Relaxed structures: Au3Pd2Cu2Al2

A uniaxial stress strained Au3Pd2Cu2Al2 along [0001]. Positive strain is tensile. Indices refer to the conventional cell of the ordered crystal (P3m1). The atoms and the rest of the lattice relaxed, so that the only stress is the imposed one.

Au3Pd2Cu2Al2 (P3m1), -0.75% uniaxial strain along [0001], relaxed in PBEsol (GPAW):
{"group": "P3m1", "cell": {"a": 4.338, "c": 8.164}, "sites": [["Al", "1b", "1/3", "2/3", 0.4719], ["Al", "1c", "2/3", "1/3", 0.2156], ["Au", "1a", 0, 0, 0.9925], ["Au", "1b", "1/3", "2/3", 0.147], ["Au", "1c", "2/3", "1/3", 0.8574], ["Cu", "1a", 0, 0, 0.6682], ["Cu", "1b", "1/3", "2/3", 0.7774], ["Pd", "1a", 0, 0, 0.3451], ["Pd", "1c", "2/3", "1/3", 0.5249]]}

Au3Pd2Cu2Al2 (P3m1), +0.75% uniaxial strain along [0001], relaxed in PBEsol (GPAW):
{"group": "P3m1", "cell": {"a": 4.319, "c": 8.288}, "sites": [["Al", "1b", "1/3", "2/3", 0.471], ["Al", "1c", "2/3", "1/3", 0.219], ["Au", "1a", 0, 0, 0.9928], ["Au", "1b", "1/3", "2/3", 0.1478], ["Au", "1c", "2/3", "1/3", 0.8553], ["Cu", "1a", 0, 0, 0.6688], ["Cu", "1b", "1/3", "2/3", 0.7736], ["Pd", "1a", 0, 0, 0.3459], ["Pd", "1c", "2/3", "1/3", 0.5259]]}

Au3Pd2Cu2Al2 (P3m1), +1.5% uniaxial strain along [0001], relaxed in PBEsol (GPAW) (doubtful):
{"group": "P3m1", "cell": {"a": 4.309, "c": 8.349}, "sites": [["Al", "1b", "1/3", "2/3", 0.4705], ["Al", "1c", "2/3", "1/3", 0.2208], ["Au", "1a", 0, 0, 0.9929], ["Au", "1b", "1/3", "2/3", 0.1482], ["Au", "1c", "2/3", "1/3", 0.8543], ["Cu", "1a", 0, 0, 0.6691], ["Cu", "1b", "1/3", "2/3", 0.7715], ["Pd", "1a", 0, 0, 0.3463], ["Pd", "1c", "2/3", "1/3", 0.5264]]}

Au3Pd2Cu2Al2 (P3m1), +1.5% uniaxial strain along [0001], other dimensions held, relaxed in PBEsol (GPAW):
{"group": "P3m1", "cell": {"a": 4.328, "c": 8.349}, "sites": [["Al", "1b", "1/3", "2/3", 0.4709], ["Al", "1c", "2/3", "1/3", 0.2201], ["Au", "1a", 0, 0, 0.9926], ["Au", "1b", "1/3", "2/3", 0.1483], ["Au", "1c", "2/3", "1/3", 0.8543], ["Cu", "1a", 0, 0, 0.6689], ["Cu", "1b", "1/3", "2/3", 0.773], ["Pd", "1a", 0, 0, 0.3461], ["Pd", "1c", "2/3", "1/3", 0.5257]]}
